Crystal record: RuWTi2O8 (Cm)

RuWTi2O8 was modelled from HfWTi2O8 (Cm; itself made from TiO2 by substitution) by replacing Hf by Ru.

Method
We optimised the atoms and lattice with plane-wave r2SCAN in our DFT code, keeping the symmetry. For comparison we relaxed it with LDA (VASP) and the machine-learned potential PET-MAD-S 1.6.

Computing times, on virtual CPUs of a shared Intel Xeon (Granite Rapids) server
Method | k-points | One run
r2SCAN (our DFT code) | 9×9×5 | 5.4 min on 2 CPUs
r2SCAN (GPAW) | 9×9×5 | not given
LDA (VASP) | 9×9×5 | not given
r2SCAN (our DFT code, second run) | 9×9×5 | 2.4 min on 2 CPUs
PET-MAD-S 1.6 | n/a | under 1 s on 1 CPU
One run is the wall time to compute the 12-atom cell from scratch, at fixed geometry with those k-points, plus any analysis of its bands, orbitals and charges, which differs between methods.

The density of states is a broadened average over interpolated bands, and can be 20% or more from the value at the Fermi level itself. Spin-orbit coupling is left out of the properties listed below, though the crystal holds W.

Properties
Band gap (eV): r2SCAN gives 0.24, LDA gives 0.00
Formation energy (eV/atom): r2SCAN gives −2.465, LDA gives −2.638
Volume per atom (Å³): r2SCAN gives 12.12, LDA gives 11.78, PET-MAD-S 1.6 gives 12.13
Bulk modulus (GPa): PET-MAD-S 1.6 gives 165
Density of states within 0.4 eV of E_F (states/eV per atom): LDA gives 0.23

Stability
At 0 K, PET-MAD-S 1.6 finds no imaginary vibration at the zone centre.

Structure
data_RuWTi2O8
_symmetry_space_group_name_H-M 'Cm'
_symmetry_Int_Tables_number 8
_cell_length_a 12.565
_cell_length_b 3.861
_cell_length_c 6.409
_cell_angle_alpha 90
_cell_angle_beta 110.64
_cell_angle_gamma 90
loop_
_atom_site_label
_atom_site_fract_x
_atom_site_fract_y
_atom_site_fract_z
O1 0.941 0 0.6773
O2 0.3683 0 0.3293
O3 0.8532 0 0.0132
O4 0.0683 0 0.338
O5 0.2561 0 0.6631
O6 0.1483 0 0.9738
O7 0.7415 0 0.346
O8 0.6169 0 0.6655
Ti1 0.2092 0 0.2693
Ti2 0.8018 0 0.7321
Ru1 0.9072 0 0.3418
W1 0.0883 0 0.6507